Computed properties of Al5Co2MnPtIr (Pm)

This crystal was built from Fe5Co2Pt2Ni (P2/m; itself made from CoFe by substitution) by replacing 50% of the Pt by Mn in an ordered pattern, then replacing Fe by Al, then replacing Ni by Ir.

Method
Structure relaxed by PBEsol in the program VASP. Relaxed separately: the machine-learned potential PET-OMat-S.

Computing times, on virtual CPUs of a shared server
Method | k-points | One run
PBEsol (VASP) | 5×10×5 | 5.2 min on 4 CPUs
TPSS (VASP) | 5×10×5 | 63 min on 4 CPUs
PET-OMat-S | n/a | under 1 s on 1 CPU
One run is the wall time to compute the 10-atom cell from scratch, at fixed geometry with those k-points, plus any analysis of its bands, orbitals and charges, which differs between methods.

The density of states is a broadened average over interpolated bands, and can be 20% or more from the value at the Fermi level itself. The formation energy's elemental references include antiferromagnetic fcc Mn. The spins were started parallel, and another order may lie lower.

Structure
The crystal is monoclinic (Pm). Its primitive cell in POSCAR format:
Al5Co2MnPtIr
1.0
6.5119 0 0
0 2.9271 0
-0.002 0 6.5277
Al Co Ir Mn Pt
5 2 1 1 1
Direct
0.5995 0 0.7947
0.3799 0 0.1938
0.1894 0 0.6026
0.0146 0 0.9957
0.8152 0 0.4151
0.0951 0.5 0.3025
0.8983 0.5 0.7059
0.4985 0.5 0.4932
0.3032 0.5 0.8957
0.7063 0.5 0.1007

Properties
Property | PBEsol | PET-OMat-S
Formation energy (eV/atom) | −0.679 | −0.667
Spin moment per atom (μB) | 0.06 | n/a
Volume per atom (Å³) | 12.44 | 12.81
Bulk modulus (GPa) | n/a | 174
Density of states at E_F (states/eV per atom) | 0.43 | n/a

It has no band gap in PBEsol, and the states at the Fermi level are mainly Co d and Mn d.

Stability
At 0 K, PET-OMat-S finds no imaginary vibration in a supercell of 20 atoms.